Relaxed structures: ZnS

Biaxial strain was applied to ZnS in the (0001) plane. Positive strain is tensile. The atoms and the rest of the lattice relaxed, so that the only stress is the imposed one.

ZnS (P63mc), -1% biaxial strain in the (0001) plane, relaxed in r2SCAN (VASP):
{"group": "P6_3mc", "cell": {"a": 3.765, "c": 6.279}, "sites": [["S", "2b", "1/3", "2/3", 0.374], ["Zn", "2b", "1/3", "2/3", 0.003]]}

ZnS (P63mc), +1% biaxial strain in the (0001) plane, relaxed in r2SCAN (VASP):
{"group": "P6_3mc", "cell": {"a": 3.841, "c": 6.208}, "sites": [["S", "2b", "1/3", "2/3", 0.377], ["Zn", "2b", "1/3", "2/3", 0]]}

ZnS (P63mc), +2% biaxial strain in the (0001) plane, relaxed in r2SCAN (VASP):
{"group": "P6_3mc", "cell": {"a": 3.879, "c": 6.175}, "sites": [["S", "2b", "1/3", "2/3", 0.3782], ["Zn", "2b", "1/3", "2/3", 0.9988]]}

ZnS (P63mc), +2% biaxial strain in the (0001) plane, relaxed in PBE (Quantum ESPRESSO):
{"group": "P6_3mc", "cell": {"a": 3.921, "c": 6.225}, "sites": [["S", "2b", "1/3", "2/3", 0.3785], ["Zn", "2b", "1/3", "2/3", 0.9985]]}

ZnS (P63mc), +2% biaxial strain in the (0001) plane, other dimensions held, relaxed in r2SCAN (VASP):
{"group": "P6_3mc", "cell": {"a": 3.879, "c": 6.247}, "sites": [["S", "2b", "1/3", "2/3", 0.3771], ["Zn", "2b", "1/3", "2/3", 0.9999]]}
